Relaxed structures from a DFT study of Co on Ga's site in GaN (P63mc)

They can include metastable forms, forms that only their symmetry keeps from distorting, and reference structures, such as a clean host or a free molecule. Many lattices were held, and may come from another functional.

A supercell with the defect (1 Co, 35 Ga and 36 N atoms, charge -1, net moment 3 μB), relaxed in r2SCAN:
72
Lattice="9.567 0 0 4.7835 8.2853 0 0 0 10.3854" pbc="T T T"
Co 9.569 1.843 -0.001
N 3.187 1.838 1.958
N 6.374 1.838 1.958
N 9.564 1.839 2.018
N 4.781 4.601 1.957
N 7.97 4.602 1.958
N 11.159 4.602 1.958
N 6.376 7.362 1.958
N 9.564 7.362 1.954
N 12.752 7.362 1.958
Ga 1.577 0.927 2.591
Ga 4.781 0.92 2.59
Ga 7.984 0.927 2.591
Ga 3.183 3.678 2.59
Ga 6.379 3.678 2.59
Ga 9.564 3.663 2.591
Ga 4.781 6.446 2.59
Ga 7.968 6.441 2.59
Ga 11.16 6.441 2.59
N 3.192 3.685 4.55
N 6.38 3.685 4.55
N 4.786 6.446 4.55
N 7.976 6.447 4.55
N 11.163 6.447 4.55
N 1.604 0.919 4.56
N 4.786 0.922 4.55
N 7.969 0.919 4.56
N 9.57 3.692 4.56
Ga 3.191 1.842 5.194
Ga 6.381 1.842 5.194
Ga 9.57 1.843 5.189
Ga 4.786 4.605 5.193
Ga 7.976 4.606 5.194
Ga 11.163 4.606 5.194
Ga 6.382 7.368 5.194
Ga 9.57 7.367 5.194
Ga 12.757 7.368 5.194
N 3.19 1.842 7.144
N 6.372 1.842 7.144
N 9.564 1.839 7.144
N 4.781 4.6 7.148
N 7.965 4.602 7.144
N 11.163 4.602 7.144
N 6.375 7.358 7.144
N 12.754 7.358 7.144
N 9.564 7.362 7.151
Ga 1.591 0.919 7.807
Ga 4.781 0.922 7.799
Ga 7.97 0.919 7.807
Ga 3.184 3.679 7.793
Ga 6.377 3.679 7.793
Ga 9.564 3.679 7.807
Ga 4.781 6.444 7.793
Ga 7.967 6.44 7.799
Ga 11.162 6.44 7.799
N 1.64 0.899 9.727
N 4.786 0.927 9.75
N 7.933 0.898 9.727
N 3.193 3.686 9.747
N 6.379 3.686 9.747
N 9.57 3.733 9.727
N 4.786 6.445 9.747
N 7.972 6.445 9.75
N 11.167 6.444 9.75
Ga 3.176 1.835 10.38
Ga 6.396 1.835 10.38
Ga 4.786 4.606 10.383
Ga 7.991 4.597 10.38
Ga 11.148 4.596 10.38
Ga 6.381 7.385 10.379
Ga 9.57 7.367 10.377
Ga 12.758 7.385 10.379

A supercell with the defect (1 Co, 95 Ga and 96 N atoms, charge -1, net moment 3 μB), relaxed in r2SCAN:
192
Lattice="12.756 0 0 6.378 11.047 0 0 0 15.5782" pbc="T T T"
Ga 6.379 1.842 0.001
Co 12.756 1.841 -0.001
Ga 4.78 4.601 0
Ga 7.977 4.601 0
Ga 6.379 7.37 0
Ga 9.568 7.365 0.001
Ga 15.945 7.365 0.001
N 3.191 1.84 1.959
N 6.377 1.841 1.96
N 9.563 1.84 1.959
N 12.755 1.84 2.018
N 4.783 4.603 1.959
N 7.971 4.603 1.959
N 11.16 4.605 1.959
N 14.35 4.605 1.959
N 6.377 7.364 1.959
N 9.566 7.364 1.96
N 12.755 7.364 1.957
N 15.944 7.364 1.96
N 7.973 10.124 1.959
N 11.161 10.126 1.957
N 14.349 10.126 1.957
N 17.536 10.124 1.959
Ga 1.579 0.929 2.588
Ga 4.779 0.922 2.593
Ga 7.975 0.922 2.593
Ga 11.175 0.929 2.589
Ga 3.183 3.679 2.591
Ga 6.377 3.682 2.594
Ga 9.571 3.679 2.591
Ga 12.755 3.665 2.588
Ga 4.782 6.444 2.594
Ga 7.972 6.444 2.594
Ga 11.161 6.44 2.593
Ga 14.349 6.44 2.593
Ga 6.377 9.212 2.591
Ga 9.563 9.208 2.593
Ga 12.755 9.205 2.592
Ga 15.947 9.208 2.593
N 1.603 0.917 4.562
N 4.786 0.921 4.554
N 7.971 0.921 4.554
N 11.154 0.917 4.562
N 3.19 3.683 4.554
N 6.379 3.683 4.554
N 9.567 3.683 4.554
N 12.757 3.692 4.562
N 4.784 6.445 4.554
N 7.973 6.445 4.554
N 11.162 6.446 4.554
N 14.352 6.446 4.554
N 6.379 9.206 4.554
N 9.569 9.205 4.554
N 12.756 9.207 4.552
N 15.944 9.205 4.554
Ga 3.189 1.841 5.191
Ga 6.378 1.841 5.19
Ga 9.568 1.841 5.191
Ga 12.756 1.842 5.177
Ga 4.783 4.603 5.19
Ga 7.974 4.603 5.19
Ga 11.164 4.604 5.191
Ga 14.35 4.604 5.191
Ga 6.379 7.367 5.19
Ga 9.568 7.366 5.19
Ga 12.757 7.365 5.19
Ga 15.945 7.366 5.19
Ga 7.974 10.129 5.191
Ga 11.162 10.127 5.19
Ga 14.351 10.127 5.19
Ga 17.539 10.129 5.191
N 3.19 1.841 7.15
N 6.377 1.841 7.149
N 9.564 1.841 7.15
N 12.755 1.841 7.143
N 4.784 4.603 7.148
N 7.971 4.603 7.148
N 11.159 4.604 7.15
N 14.351 4.604 7.15
N 6.377 7.363 7.148
N 9.566 7.364 7.149
N 12.755 7.365 7.148
N 15.944 7.364 7.149
N 7.972 10.124 7.15
N 11.161 10.126 7.148
N 14.349 10.125 7.148
N 17.538 10.124 7.15
Ga 1.592 0.921 7.785
Ga 4.783 0.92 7.789
Ga 7.972 0.92 7.789
Ga 11.162 0.921 7.785
Ga 3.189 3.682 7.788
Ga 6.377 3.682 7.789
Ga 9.566 3.682 7.788
Ga 12.755 3.68 7.785
Ga 4.783 6.444 7.789
Ga 7.972 6.444 7.789
Ga 11.161 6.443 7.789
Ga 14.35 6.443 7.789
Ga 6.377 9.205 7.788
Ga 9.566 9.205 7.789
Ga 12.755 9.205 7.79
Ga 15.944 9.205 7.789
N 1.595 0.921 9.74
N 4.785 0.92 9.744
N 7.972 0.92 9.744
N 11.163 0.921 9.74
N 3.191 3.684 9.742
N 6.379 3.683 9.745
N 9.567 3.683 9.742
N 12.757 3.683 9.74
N 4.785 6.445 9.745
N 7.973 6.445 9.745
N 11.163 6.446 9.744
N 14.351 6.446 9.744
N 6.379 9.205 9.742
N 9.569 9.206 9.744
N 12.757 9.206 9.746
N 15.945 9.206 9.744
Ga 3.189 1.842 10.386
Ga 6.379 1.841 10.389
Ga 9.569 1.842 10.386
Ga 12.757 1.842 10.392
Ga 4.784 4.603 10.389
Ga 7.975 4.603 10.389
Ga 11.163 4.602 10.386
Ga 14.351 4.602 10.386
Ga 6.379 7.366 10.389
Ga 9.569 7.365 10.389
Ga 12.757 7.364 10.39
Ga 15.945 7.365 10.389
Ga 7.973 10.128 10.386
Ga 11.162 10.127 10.389
Ga 14.352 10.127 10.389
Ga 17.541 10.128 10.386
N 3.191 1.843 12.334
N 6.378 1.841 12.342
N 9.564 1.843 12.334
N 12.755 1.84 12.338
N 4.784 4.603 12.342
N 7.971 4.603 12.342
N 11.158 4.603 12.334
N 14.353 4.603 12.334
N 6.378 7.363 12.343
N 9.567 7.364 12.342
N 12.755 7.363 12.344
N 15.944 7.364 12.342
N 7.971 10.122 12.334
N 11.161 10.126 12.343
N 14.35 10.126 12.343
N 17.539 10.122 12.334
Ga 1.594 0.92 13.002
Ga 4.779 0.923 12.988
Ga 7.976 0.923 12.988
Ga 11.161 0.92 13.001
Ga 3.185 3.68 12.985
Ga 6.378 3.681 12.985
Ga 9.57 3.679 12.985
Ga 12.756 3.681 13.002
Ga 4.783 6.444 12.985
Ga 7.972 6.444 12.985
Ga 11.16 6.439 12.988
Ga 14.351 6.439 12.988
Ga 6.378 9.209 12.985
Ga 9.562 9.207 12.988
Ga 12.755 9.205 12.987
Ga 15.949 9.207 12.988
N 1.642 0.894 14.92
N 4.793 0.924 14.941
N 7.964 0.923 14.941
N 11.116 0.894 14.921
N 3.192 3.684 14.939
N 6.379 3.685 14.941
N 9.565 3.684 14.939
N 12.757 3.736 14.921
N 4.786 6.444 14.941
N 7.972 6.444 14.941
N 11.156 6.451 14.941
N 14.358 6.451 14.941
N 6.379 9.204 14.939
N 9.57 9.198 14.941
N 12.756 9.206 14.941
N 15.943 9.197 14.941
Ga 3.174 1.833 15.573
Ga 9.583 1.833 15.574
Ga 11.177 4.595 15.573
Ga 14.336 4.594 15.573
Ga 12.756 7.361 15.575
Ga 7.973 10.144 15.573
Ga 11.158 10.129 15.574
Ga 14.354 10.129 15.575
Ga 17.54 10.144 15.573

A supercell with the defect (1 Co, 35 Ga and 36 N atoms, charge -1, net moment 3 μB), relaxed in HSE06 with r2SCAN's correction to the forces for the k-mesh:
72
Lattice="9.5511 0 0 4.7755 8.2715 0 0 0 10.3603" pbc="T T T"
N 9.548 7.35 1.95
N 3.182 1.835 1.955
N 6.364 1.835 1.955
N 9.548 1.836 2.027
N 4.773 4.593 1.953
N 7.957 4.594 1.955
N 11.14 4.594 1.955
N 6.366 7.349 1.955
N 12.731 7.349 1.955
Ga 1.576 0.925 2.587
Ga 4.773 0.919 2.583
Ga 7.97 0.925 2.587
Ga 3.178 3.672 2.582
Ga 6.368 3.672 2.582
Ga 9.549 3.658 2.587
Ga 4.773 6.435 2.582
Ga 7.955 6.431 2.583
Ga 11.142 6.431 2.583
N 4.778 0.92 4.54
N 3.187 3.679 4.539
N 6.369 3.679 4.539
N 4.778 6.435 4.539
N 7.963 6.436 4.54
N 11.144 6.436 4.54
N 1.602 0.917 4.553
N 7.955 0.917 4.553
N 9.554 3.687 4.553
Ga 3.186 1.839 5.181
Ga 6.369 1.839 5.181
Ga 9.553 1.84 5.177
Ga 4.778 4.598 5.179
Ga 7.962 4.598 5.181
Ga 11.145 4.598 5.181
Ga 6.371 7.355 5.181
Ga 9.553 7.355 5.181
Ga 12.736 7.355 5.181
N 3.185 1.839 7.127
N 6.36 1.839 7.127
N 9.548 1.836 7.129
N 4.773 4.593 7.132
N 7.951 4.595 7.127
N 11.145 4.595 7.127
N 6.364 7.344 7.127
N 9.548 7.35 7.134
N 12.733 7.344 7.127
Ga 1.59 0.916 7.786
Ga 4.773 0.92 7.779
Ga 7.956 0.916 7.786
Ga 3.179 3.673 7.774
Ga 6.367 3.673 7.774
Ga 9.549 3.675 7.786
Ga 4.773 6.433 7.774
Ga 7.954 6.43 7.779
Ga 11.144 6.43 7.779
N 1.647 0.891 9.7
N 4.778 0.925 9.726
N 7.91 0.891 9.7
N 3.188 3.679 9.725
N 6.369 3.679 9.725
N 9.554 3.74 9.7
N 4.778 6.434 9.724
N 7.959 6.434 9.726
N 11.148 6.434 9.726
Ga 9.553 7.355 10.35
Ga 3.173 1.83 10.353
Ga 6.383 1.83 10.352
Co 9.554 1.841 10.358
Ga 4.778 4.597 10.357
Ga 7.977 4.591 10.353
Ga 11.13 4.591 10.353
Ga 6.372 7.371 10.353
Ga 12.735 7.372 10.352

A supercell with the defect (1 Co, 35 Ga and 36 N atoms, charge -1, net moment 3 μB), relaxed in PBEsol with r2SCAN's correction to the forces for the k-mesh:
72
Lattice="9.5416 0 0 4.7708 8.2633 0 0 0 10.3637" pbc="T T T"
Co 9.544 1.839 0.003
N 9.539 7.342 1.95
N 3.179 1.833 1.954
N 6.357 1.833 1.953
N 9.538 1.833 1.996
N 4.768 4.588 1.953
N 7.949 4.589 1.953
N 11.129 4.589 1.953
N 6.359 7.342 1.953
N 12.718 7.341 1.953
Ga 1.572 0.925 2.581
Ga 4.768 0.917 2.585
Ga 7.963 0.924 2.581
Ga 3.174 3.668 2.586
Ga 6.362 3.668 2.585
Ga 9.539 3.652 2.581
Ga 4.768 6.429 2.585
Ga 7.947 6.424 2.585
Ga 11.13 6.424 2.585
N 1.599 0.917 4.547
N 4.774 0.92 4.541
N 7.948 0.917 4.547
N 3.184 3.676 4.54
N 6.364 3.676 4.54
N 9.545 3.682 4.547
N 4.774 6.429 4.54
N 7.955 6.43 4.54
N 11.134 6.43 4.54
Ga 3.182 1.838 5.183
Ga 6.364 1.838 5.184
Ga 9.544 1.839 5.176
Ga 4.774 4.593 5.182
Ga 7.956 4.594 5.183
Ga 11.133 4.593 5.183
Ga 6.365 7.349 5.184
Ga 9.544 7.348 5.184
Ga 12.724 7.349 5.183
N 3.18 1.836 7.13
N 6.356 1.836 7.13
N 9.538 1.833 7.124
N 4.768 4.588 7.133
N 7.945 4.589 7.13
N 11.132 4.589 7.13
N 6.357 7.339 7.13
N 9.539 7.342 7.136
N 12.72 7.339 7.13
Ga 1.584 0.918 7.793
Ga 4.768 0.919 7.783
Ga 7.952 0.918 7.793
Ga 3.176 3.669 7.778
Ga 6.36 3.669 7.778
Ga 9.539 3.666 7.793
Ga 4.768 6.427 7.778
Ga 7.946 6.423 7.783
Ga 11.132 6.423 7.783
N 1.62 0.906 9.712
N 4.774 0.925 9.729
N 7.927 0.904 9.712
N 3.186 3.676 9.726
N 6.363 3.676 9.727
N 9.545 3.706 9.712
N 4.774 6.428 9.726
N 7.951 6.428 9.729
N 11.139 6.427 9.729
Ga 3.164 1.831 10.359
Ga 6.383 1.831 10.359
Ga 4.774 4.594 10.362
Ga 7.971 4.581 10.358
Ga 11.118 4.58 10.359
Ga 9.544 7.348 10.356
Ga 6.361 7.368 10.358
Ga 12.728 7.368 10.359
